Relaxed structures: WMoTe4

Sheets with different numbers of (001) layers were taken from layered WMoTe4, stacked as in the bulk. Each sheet stands free in vacuum, and its atoms and in-plane lattice relaxed.

A sheet of WMoTe4 (Pmn21), 4 layers, relaxed in PBE+D3(BJ):
24
Lattice="6.2804 0 0 0 3.4704 0 0 0 37.2646" pbc="T T F"
Te 0.847 0 6.405
Te 4.042 1.735 7.003
W 0.224 1.735 8.389
Mo 2.476 0 8.584
Te 4.937 0 9.926
Te 1.854 1.735 10.563
Te 5.404 1.735 13.169
Te 2.24 0 13.813
W 6.05 0 15.149
Mo 3.802 1.735 15.359
Te 1.334 1.735 16.691
Te 4.433 0 17.335
Te 0.892 0 19.927
Te 4.055 1.735 20.576
W 0.245 1.735 21.905
Mo 2.492 0 22.118
Te 4.963 0 23.452
Te 1.858 1.735 24.094
Te 5.396 1.735 26.702
Te 2.23 0 27.347
W 6.046 0 28.679
Mo 3.791 1.735 28.892
Te 1.323 1.735 30.266
Te 4.432 0 30.865
